Trigonal MgCd2As2 from first principles

The starting structure is a calculated one from the Alexandria database (agm002286741).

We optimised the atoms and lattice with plane-wave r2SCAN in VASP, keeping the symmetry. We then ran the hybrid HSE06 (VASP) on the result. For comparison we relaxed it with PBEsol (VASP) and the machine-learned potential MACE-MPA-0.

Computing times, on virtual CPUs of a shared AMD EPYC server
Method | k-points | One run
r2SCAN (VASP) | 11×11×6 | not given
r2SCAN (GPAW) | 11×11×6 | 3.3 min on 8 CPUs
PBEsol (VASP) | 11×11×6 | not given
r2SCAN+rVV10 (VASP) | 11×11×6 | not given
TASK (VASP) | 11×11×6 | not given
HSE06 (VASP) | 10×10×6 | not given
sX-LDA (VASP) | 6×6×3 | not given
MACE-MPA-0 | n/a | under 1 s on 1 CPU
One run is the wall time to compute the 5-atom cell from scratch, at fixed geometry with those k-points, plus any analysis of its bands, orbitals and charges, which differs between methods. HSE06 (VASP) takes its exact exchange from every second k-point along each axis.

Property | Method and value
Band gap (eV) | r2SCAN gives 0.36, HSE06 gives 0.49, PBEsol gives 0.00
Formation energy (eV/atom) | r2SCAN gives −0.338, PBEsol gives −0.228, MACE-MPA-0 gives −0.232
Volume per atom (Å³) | r2SCAN gives 22.30, PBEsol gives 21.84, MACE-MPA-0 gives 23.10
Bulk modulus (GPa) | PBEsol gives 60, MACE-MPA-0 gives 47
Harmonic-mean hole mass (m_e) | r2SCAN gives 0.37
Shear modulus (GPa) | PBEsol gives 22, MACE-MPA-0 gives 10
Debye temperature from elasticity (K) | PBEsol gives 230, MACE-MPA-0 gives 159

In r2SCAN the gap is indirect; the valence edge is mainly As p; the conduction edge is mainly As s and Cd s. TASK in the program VASP disagrees on the band gap, giving 1.08 eV.

At 0 K, PBEsol finds no imaginary vibration at the zone centre.

The crystal is trigonal (P-3m1). Its primitive cell in fractional coordinates:
a, b, c = 4.3, 4.3, 6.961 Å; α, β, γ = 90°, 90°, 120°
Mg 0 0 0
As 0.3333 0.6667 0.7854
As 0.6667 0.3333 0.2146
Cd 0.3333 0.6667 0.3706
Cd 0.6667 0.3333 0.6294

Mg has 6 As at 2.90 Å.